Relaxed structures: InGa4AlSb6

One point defect at a time was put into InGa4AlSb6: In-on-Ga antisite (site 1 of 4); Ga vacancy (site 3 of 4); Ga-on-Sb antisite (site 5 of 6). The perfect cell has 24 atoms. Its lattice was held, and the atoms relaxed.

A neutral In-on-Ga antisite (site 1 of 4) in InGa4AlSb6 (Pm), 24-atom cell, relaxed in r2SCAN:
24
Lattice="0 8.7874 0 7.6066 4.3937 0.0065 -0.0092 4.3937 -10.7539" pbc="T T T"
In 7.577 8.787 -10.731
Ga 7.577 13.181 -10.745
Sb 3.902 6.6 -8.162
Sb 3.902 10.974 -8.162
Sb 7.511 13.181 -8.086
Sb 7.498 8.787 -7.949
In 2.552 13.181 -7.17
In 2.528 8.787 -7.142
Ga 6.324 11.006 -7.133
Ga 6.324 15.356 -7.133
Sb 6.329 6.579 -4.471
Sb 6.329 10.996 -4.471
Sb 2.533 4.394 -4.387
Sb 2.525 8.787 -4.336
Ga 5.09 8.787 -3.591
Ga 5.067 13.181 -3.596
Ga 1.246 2.214 -3.549
Ga 1.246 6.573 -3.549
Sb 4.997 4.394 -0.972
Sb 1.293 2.278 -0.897
Sb 1.293 6.51 -0.897
Sb 5.094 8.787 -0.937
Al 3.827 6.59 -0.067
Al 3.827 10.985 -0.067

A neutral In-on-Ga antisite (site 1 of 4) in InGa4AlSb6 (Pm), 24-atom cell, relaxed in PBEsol:
24
Lattice="0 8.749 0 7.581 4.3745 0.0016 -0.0022 4.3745 -10.7126" pbc="T T T"
In 7.559 8.749 -10.692
Ga 7.557 13.123 -10.707
Sb 3.895 6.573 -8.132
Sb 3.895 10.925 -8.132
Sb 7.493 13.123 -8.06
Sb 7.48 8.749 -7.922
In 2.523 8.749 -7.111
Ga 6.31 10.959 -7.107
In 2.55 13.123 -7.142
Ga 6.31 15.288 -7.107
Sb 6.31 6.55 -4.458
Sb 6.31 10.948 -4.458
Sb 2.527 4.374 -4.369
Sb 2.518 8.749 -4.318
Ga 5.075 8.749 -3.587
Ga 5.054 13.123 -3.588
Ga 1.242 2.204 -3.541
Ga 1.242 6.545 -3.541
Sb 4.982 4.374 -0.972
Sb 1.286 2.268 -0.897
Sb 1.286 6.481 -0.897
Sb 5.08 8.749 -0.941
Al 3.812 6.564 -0.071
Al 3.812 10.934 -0.071

A neutral Ga vacancy (site 3 of 4) in InGa4AlSb6 (Pm), 24-atom cell, relaxed in r2SCAN:
23
Lattice="0 8.7874 0 7.6066 4.3937 0.0065 -0.0092 4.3937 -10.7539" pbc="T T T"
Sb 3.93 6.577 -8.167
Sb 3.93 10.998 -8.167
Sb 7.512 8.787 -8.09
Sb 7.532 13.181 -8.087
In 2.528 4.394 -7.115
Ga 6.356 6.586 -7.095
In 2.577 8.787 -7.069
Ga 6.356 10.989 -7.095
Sb 6.289 6.702 -4.43
Sb 6.289 10.873 -4.43
Sb 2.538 4.394 -4.304
Sb 2.693 8.787 -4.22
Ga 5.147 13.181 -3.624
Ga 1.224 2.161 -3.54
Ga 1.224 6.627 -3.54
Sb 5.021 8.787 -1.193
Sb 5.065 4.394 -0.951
Sb 1.218 2.209 -0.859
Sb 1.218 6.578 -0.859
Al 3.817 6.63 -0.107
Al 3.817 10.945 -0.107
Ga 7.562 4.394 -0.005
Ga 7.478 8.787 -0.045

A neutral Ga vacancy (site 3 of 4) in InGa4AlSb6 (Pm), 24-atom cell, relaxed in PBEsol:
23
Lattice="0 8.749 0 7.581 4.3745 0.0016 -0.0022 4.3745 -10.7126" pbc="T T T"
Sb 3.926 6.545 -8.149
Sb 7.488 8.749 -8.058
Sb 3.926 10.953 -8.149
Sb 7.5 13.123 -8.041
In 2.524 4.374 -7.074
Ga 6.333 6.565 -7.037
In 2.571 8.749 -7.039
Ga 6.333 10.933 -7.037
Sb 6.228 6.737 -4.372
Sb 6.228 10.761 -4.372
Sb 2.53 4.374 -4.27
Sb 2.758 8.749 -4.191
Ga 5.146 13.123 -3.624
Ga 1.213 6.618 -3.543
Ga 1.213 10.88 -3.543
Sb 5.03 8.749 -1.315
Sb 5.046 4.374 -0.954
Sb 1.216 2.201 -0.863
Sb 1.216 6.547 -0.863
Al 3.818 6.629 -0.132
Al 3.818 10.869 -0.132
Ga 7.538 4.374 -0.01
Ga 7.439 8.749 -0.041

A neutral Ga-on-Sb antisite (site 5 of 6) in InGa4AlSb6 (Pm), 24-atom cell, relaxed in r2SCAN:
24
Lattice="0 8.7874 0 7.6066 4.3937 0.0065 -0.0092 4.3937 -10.7539" pbc="T T T"
Ga 7.576 8.791 -10.744
Ga 7.576 13.178 -10.744
Sb 3.93 6.591 -8.16
Sb 7.49 8.763 -8.087
Sb 3.892 10.984 -8.135
Sb 7.49 13.205 -8.087
Ga 6.353 10.984 -7.16
In 2.515 4.414 -7.137
In 2.515 8.767 -7.137
Ga 6.333 6.591 -7.005
Ga 6.347 6.591 -4.545
Sb 6.325 10.984 -4.485
Sb 2.537 4.378 -4.327
Sb 2.537 8.803 -4.327
Ga 1.092 2.197 -3.553
Ga 5.161 4.518 -3.62
Ga 5.161 8.663 -3.62
Ga 1.241 6.591 -3.546
Sb 5.092 4.398 -0.959
Sb 5.092 8.783 -0.959
Sb 1.246 2.197 -0.88
Sb 1.242 6.591 -0.867
Al 3.825 10.984 -0.071
Al 3.822 6.591 -0.047

A neutral Ga-on-Sb antisite (site 5 of 6) in InGa4AlSb6 (Pm), 24-atom cell, relaxed in PBEsol:
24
Lattice="0 8.749 0 7.581 4.3745 0.0016 -0.0022 4.3745 -10.7126" pbc="T T T"
Ga 7.559 8.753 -10.709
Ga 7.559 13.119 -10.709
Sb 3.925 6.562 -8.13
Sb 7.469 8.723 -8.059
Sb 3.883 10.936 -8.1
Sb 7.469 13.15 -8.059
In 2.509 4.397 -7.104
In 2.509 8.726 -7.104
Ga 6.339 10.936 -7.129
Ga 6.319 6.562 -6.974
Ga 6.328 6.562 -4.52
Sb 6.299 10.936 -4.465
Sb 2.535 4.352 -4.304
Sb 2.535 8.771 -4.304
Ga 1.08 2.187 -3.554
Ga 5.15 4.508 -3.621
Ga 5.15 8.616 -3.621
Ga 1.238 6.562 -3.54
Sb 5.078 4.377 -0.965
Sb 5.078 8.746 -0.965
Sb 1.24 2.187 -0.886
Sb 1.238 6.562 -0.868
Al 3.809 10.936 -0.078
Al 3.809 6.562 -0.049
